Relaxed structures: TiSi

Films of TiSi with (010) faces were cut to different thicknesses. Each has the bulk's composition, and bare surfaces. The in-plane lattice was held at the bulk's, and all atoms relaxed.

The (010) surface of TiSi (Cmmm), 4.1 Å film, relaxed in r2SCAN (VASP):
4
Lattice="3.6361 0 0 0 3.7985 0 0 0 15.0673" pbc="T T F"
Ti 1.818 0 6.487
Si 0 1.899 6.612
Si 1.818 1.899 8.455
Ti 0 0 8.58

The (010) surface of TiSi (Cmmm), 6.2 Å film, relaxed in r2SCAN (VASP):
6
Lattice="3.6361 0 0 0 3.7985 0 0 0 17.1346" pbc="T T F"
Ti 1.818 0 6.49
Si 0 1.899 6.583
Ti 0 0 8.567
Si 1.818 1.899 8.567
Ti 1.818 0 10.645
Si 0 1.899 10.551

The (010) surface of TiSi (Cmmm), 8.3 Å film, relaxed in r2SCAN (VASP):
8
Lattice="3.6361 0 0 0 3.7985 0 0 0 19.2018" pbc="T T F"
Ti 1.818 0 6.499
Si 0 1.899 6.611
Si 1.818 1.899 8.535
Ti 0 0 8.562
Ti 1.818 0 10.639
Si 0 1.899 10.667
Si 1.818 1.899 12.591
Ti 0 0 12.702

The (010) surface of TiSi (Cmmm), 10.3 Å film, relaxed in r2SCAN (VASP):
10
Lattice="3.6361 0 0 0 3.7985 0 0 0 21.2691" pbc="T T F"
Ti 1.818 0 6.39
Si 0 1.899 6.517
Ti 0 0 8.488
Si 1.818 1.899 8.483
Ti 1.818 0 10.635
Si 0 1.899 10.635
Ti 0 0 12.781
Si 1.818 1.899 12.786
Si 0 1.899 14.752
Ti 1.818 0 14.879
